Relaxed structures: NbWS2Se2

Biaxial strain was applied to a sheet of NbWS2Se2 in its plane. Positive strain is tensile. Only the atoms relaxed in the strained cells.

A sheet of NbWS2Se2, relaxed in PBEsol (GPAW):
6
Lattice="5.7148 0 0 0 3.2934 0 0 0 16.2717" pbc="T T F"
Se 3.829 0 6.511
Se 0.933 1.647 6.553
W 5.687 0 8.231
Nb 2.889 1.647 8.243
S 0.92 1.647 9.719
S 3.84 0 9.757

A sheet of NbWS2Se2, -1.5% biaxial strain in its plane, relaxed in PBEsol (GPAW):
6
Lattice="5.6292 0 0 0 3.2441 0 0 0 16.2717" pbc="T T F"
Se 3.77 0 6.49
Se 0.921 1.622 6.536
W 5.6 0 8.231
Nb 2.846 1.622 8.241
S 0.909 1.622 9.738
S 3.779 0 9.778

A sheet of NbWS2Se2, -0.75% biaxial strain in its plane, relaxed in PBEsol (GPAW):
6
Lattice="5.672 0 0 0 3.2688 0 0 0 16.2717" pbc="T T F"
Se 3.799 0 6.501
Se 0.927 1.634 6.545
W 5.644 0 8.231
Nb 2.867 1.634 8.242
S 0.915 1.634 9.728
S 3.81 0 9.768

A sheet of NbWS2Se2, +0.75% biaxial strain in its plane, relaxed in PBEsol (GPAW):
6
Lattice="5.7578 0 0 0 3.3182 0 0 0 16.2717" pbc="T T F"
Se 3.859 0 6.521
Se 0.939 1.659 6.561
W 5.731 0 8.231
Nb 2.91 1.659 8.245
S 3.87 0 9.747
S 0.924 1.659 9.709

A sheet of NbWS2Se2, +1.5% biaxial strain in its plane, relaxed in PBEsol (GPAW):
6
Lattice="5.8006 0 0 0 3.3429 0 0 0 16.2717" pbc="T T F"
Se 3.889 0 6.53
Se 0.944 1.671 6.569
W 5.774 0 8.231
Nb 2.931 1.671 8.247
S 3.901 0 9.737
S 0.929 1.671 9.7
